Sc6InAlN8 (Pmmm)

The starting structure is that of ScN (Fm-3m), with 1/8 of the Sc replaced by Al and 1/8 of the Sc replaced by In in one ordered arrangement.

The geometry is from PBE (VASP, 520 eV cutoff) under symmetry constraints. Single-point runs followed with r2SCAN (VASP). Values from the machine-learned potential PET-OMat-S+D3(BJ) follow a separate relaxation.

Computing times, on virtual CPUs of a shared server
Method | k-points | One run
PBE (VASP) | 8×4×3 | 3 min on 2 CPUs
r2SCAN (VASP) | 8×4×3 | 3.8 min on 4 CPUs
PET-OMat-S+D3(BJ) | n/a | under 1 s on 1 CPU
One run is the wall time to compute the 16-atom cell from scratch, at fixed geometry with those k-points, plus any analysis of its bands, orbitals and charges, which differs between methods.

Band gap (eV): PBE gives 0.52, r2SCAN gives 0.93
Formation energy (eV/atom): PBE gives −1.482, PET-OMat-S+D3(BJ) gives −1.703
Volume per atom (Å³): PBE gives 11.40, PET-OMat-S+D3(BJ) gives 11.09
Bulk modulus (GPa): PET-OMat-S+D3(BJ) gives 204
Harmonic-mean electron mass (m_e): PBE gives 0.268
Harmonic-mean hole mass (m_e): PBE gives 0.37

In PBE the gap is direct; the valence edge is mainly N p; the conduction edge is mainly Sc d. PBE in the program GPAW has no result, as it didn't converge within the allowed steps. PW91 in the program GPAW has no result, as it didn't converge within the allowed steps.

At 0 K, PET-OMat-S+D3(BJ) finds no imaginary vibration in a supercell of 32 atoms.

Orthorhombic, Pmmm (No. 47), with a = 3.183 Å, b = 6.340 Å, c = 9.036 Å
N 2q (0, 0, 0.259), 2p (1/2, 0.235, 1/2), 2r (0, 1/2, 0.261), 2o (1/2, 0.239, 0)
Al 1c (0, 0, 1/2)
Sc 1a (0, 0, 0), 4v (1/2, 0.246, 0.256), 1g (0, 1/2, 1/2)
In 1e (0, 1/2, 0)

Sc has 6 N at 2.16 to 2.34 Å; Al has 6 N at 2.18 Å; In has 6 N at 2.30 to 2.36 Å.